Relaxed structures: Hg3S2Te

In Hg3S2Te, one Hg atom in 12 (next to 3 S and 1 Te) was replaced by Mn, Zn or In. All runs used one cell of 24 atoms, in which the atoms and the lattice relaxed.

Hg3S2Te (P3m1), relaxed in r2SCAN+rVV10:
{"group": "P3m1", "cell": {"a": 4.312, "c": 10.617}, "sites": [["Hg", "1a", 0, 0, 0.975], ["Hg", "1b", "1/3", "2/3", 0.3544], ["Hg", "1c", "2/3", "1/3", 0.6677], ["S", "1a", 0, 0, 0.7375], ["S", "1c", "2/3", "1/3", 0.4263], ["Te", "1b", "1/3", "2/3", 0.0891]]}

Mn substituting for Hg (next to 3 S and 1 Te) in Hg3S2Te (P3m1), 1 in 12, spin-polarized, relaxed in r2SCAN:
{"group": "P3m1", "cell": {"a": 8.633, "c": 10.646}, "sites": [["Hg", "1b", "1/3", "2/3", 0.0281], ["Hg", "1c", "2/3", "1/3", 0.3266], ["Hg", "3d", 0.1664, 0.3328, 0.3373], ["Hg", "3d", 0.3223, 0.1612, 0.0226], ["Hg", "3d", 0.5011, 0.0023, 0.6494], ["Mn", "1a", 0, 0, 0.6313], ["S", "1b", "1/3", "2/3", 0.2664], ["S", "1c", "2/3", "1/3", 0.5696], ["S", "3d", 0.1605, 0.321, 0.5787], ["S", "3d", 0.3311, 0.1655, 0.26], ["Te", "1a", 0, 0, 0.8926], ["Te", "3d", 0.5003, 0.0006, 0.9138]]}

Mn substituting for Hg (next to 3 S and 1 Te) in Hg3S2Te (P3m1), 1 in 12, spin-polarized, relaxed in PBE:
{"group": "P3m1", "cell": {"a": 8.719, "c": 10.751}, "sites": [["Hg", "1b", "1/3", "2/3", 0.0311], ["Hg", "1c", "2/3", "1/3", 0.3265], ["Hg", "3d", 0.1654, 0.3308, 0.3386], ["Hg", "3d", 0.322, 0.161, 0.0208], ["Hg", "3d", 0.5014, 0.0028, 0.65], ["Mn", "1a", 0, 0, 0.6313], ["S", "1b", "1/3", "2/3", 0.2683], ["S", "1c", "2/3", "1/3", 0.5691], ["S", "3d", 0.1582, 0.3164, 0.5797], ["S", "3d", 0.331, 0.1655, 0.2583], ["Te", "1a", 0, 0, 0.8893], ["Te", "3d", 0.0009, 0.5005, 0.9141]]}

Mn substituting for Hg (next to 3 S and 1 Te) in Hg3S2Te (P3m1), 1 in 12, spin-polarized, relaxed in r2SCAN+rVV10:
{"group": "P3m1", "cell": {"a": 8.575, "c": 10.583}, "sites": [["Hg", "1b", "1/3", "2/3", 0.0277], ["Hg", "1c", "2/3", "1/3", 0.3254], ["Hg", "3d", 0.1667, 0.3335, 0.3374], ["Hg", "3d", 0.3211, 0.1605, 0.0234], ["Hg", "3d", 0.5012, 0.0024, 0.6491], ["Mn", "1a", 0, 0, 0.6301], ["S", "1b", "1/3", "2/3", 0.2665], ["S", "1c", "2/3", "1/3", 0.5691], ["S", "3d", 0.1607, 0.3214, 0.5792], ["S", "3d", 0.3307, 0.1653, 0.2608], ["Te", "1a", 0, 0, 0.8908], ["Te", "3d", 0.5006, 0.0013, 0.9137]]}

Zn substituting for Hg (next to 3 S and 1 Te) in Hg3S2Te (P3m1), 1 in 12, relaxed in r2SCAN:
{"group": "P3m1", "cell": {"a": 8.603, "c": 10.644}, "sites": [["Hg", "1b", "1/3", "2/3", 0.0355], ["Hg", "1c", "2/3", "1/3", 0.3238], ["Hg", "3d", 0.1644, 0.3289, 0.3394], ["Hg", "3d", 0.3226, 0.1613, 0.0198], ["Hg", "3d", 0.5016, 0.0032, 0.6491], ["S", "1b", "1/3", "2/3", 0.2718], ["S", "1c", "2/3", "1/3", 0.5673], ["S", "3d", 0.1566, 0.3132, 0.58], ["S", "3d", 0.3308, 0.1654, 0.2575], ["Te", "1a", 0, 0, 0.8895], ["Te", "3d", 0.0027, 0.5013, 0.9132], ["Zn", "1a", 0, 0, 0.6353]]}

Zn substituting for Hg (next to 3 S and 1 Te) in Hg3S2Te (P3m1), 1 in 12, relaxed in PBE:
{"group": "P3m1", "cell": {"a": 8.704, "c": 10.758}, "sites": [["Hg", "1b", "1/3", "2/3", 0.0343], ["Hg", "1c", "2/3", "1/3", 0.3249], ["Hg", "3d", 0.1645, 0.3289, 0.3394], ["Hg", "3d", 0.3232, 0.1616, 0.0196], ["Hg", "3d", 0.5019, 0.0037, 0.6498], ["S", "1b", "1/3", "2/3", 0.2702], ["S", "1c", "2/3", "1/3", 0.5678], ["S", "3d", 0.1568, 0.3135, 0.5796], ["S", "3d", 0.3311, 0.1655, 0.257], ["Te", "1a", 0, 0, 0.8905], ["Te", "3d", 0.0025, 0.5013, 0.9135], ["Zn", "1a", 0, 0, 0.6353]]}

Zn substituting for Hg (next to 3 S and 1 Te) in Hg3S2Te (P3m1), 1 in 12, relaxed in r2SCAN+rVV10:
{"group": "P3m1", "cell": {"a": 8.544, "c": 10.588}, "sites": [["Hg", "1b", "1/3", "2/3", 0.0366], ["Hg", "1c", "2/3", "1/3", 0.3231], ["Hg", "3d", 0.1644, 0.3288, 0.3394], ["Hg", "3d", 0.3223, 0.1612, 0.0202], ["Hg", "3d", 0.5014, 0.0027, 0.6485], ["S", "1b", "1/3", "2/3", 0.2729], ["S", "1c", "2/3", "1/3", 0.567], ["S", "3d", 0.1568, 0.3136, 0.5802], ["S", "3d", 0.3306, 0.1653, 0.2578], ["Te", "1a", 0, 0, 0.8885], ["Te", "3d", 0.0029, 0.5014, 0.9128], ["Zn", "1a", 0, 0, 0.6351]]}

In substituting for Hg (next to 3 S and 1 Te) in Hg3S2Te (P3m1), 1 in 12, relaxed in r2SCAN:
{"group": "P3m1", "cell": {"a": 8.723, "c": 10.678}, "sites": [["Hg", "1b", "1/3", "2/3", 0.0439], ["Hg", "1c", "2/3", "1/3", 0.3247], ["Hg", "3d", 0.1628, 0.3257, 0.3285], ["Hg", "3d", 0.342, 0.171, 0.0184], ["Hg", "3d", 0.5042, 0.0083, 0.648], ["In", "1a", 0, 0, 0.6459], ["S", "1b", "1/3", "2/3", 0.2781], ["S", "1c", "2/3", "1/3", 0.5691], ["S", "3d", 0.1615, 0.3231, 0.5763], ["S", "3d", 0.3331, 0.1665, 0.2581], ["Te", "1a", 0, 0, 0.9107], ["Te", "3d", 0.0102, 0.5051, 0.9132]]}

In substituting for Hg (next to 3 S and 1 Te) in Hg3S2Te (P3m1), 1 in 12, relaxed in PBE:
{"group": "P3m1", "cell": {"a": 8.816, "c": 10.815}, "sites": [["Hg", "1b", "1/3", "2/3", 0.0405], ["Hg", "1c", "2/3", "1/3", 0.3253], ["Hg", "3d", 0.1633, 0.3266, 0.3296], ["Hg", "3d", 0.3404, 0.1702, 0.0188], ["Hg", "3d", 0.5046, 0.0091, 0.6496], ["In", "1a", 0, 0, 0.6451], ["S", "1b", "1/3", "2/3", 0.2742], ["S", "1c", "2/3", "1/3", 0.569], ["S", "3d", 0.1619, 0.3239, 0.576], ["S", "3d", 0.3328, 0.1664, 0.2575], ["Te", "1a", 0, 0, 0.9101], ["Te", "3d", 0.0087, 0.5043, 0.9137]]}

In substituting for Hg (next to 3 S and 1 Te) in Hg3S2Te (P3m1), 1 in 12, relaxed in r2SCAN+rVV10:
{"group": "P3m1", "cell": {"a": 8.679, "c": 10.558}, "sites": [["Hg", "1b", "1/3", "2/3", 0.0498], ["Hg", "1c", "2/3", "1/3", 0.3258], ["Hg", "3d", 0.1618, 0.3237, 0.3258], ["Hg", "3d", 0.3457, 0.1729, 0.0167], ["Hg", "3d", 0.5028, 0.0057, 0.6447], ["In", "1a", 0, 0, 0.6479], ["S", "1b", "1/3", "2/3", 0.2849], ["S", "1c", "2/3", "1/3", 0.5719], ["S", "3d", 0.1616, 0.3232, 0.5767], ["S", "3d", 0.3342, 0.1671, 0.2587], ["Te", "1a", 0, 0, 0.9138], ["Te", "3d", 0.0138, 0.5069, 0.9126]]}
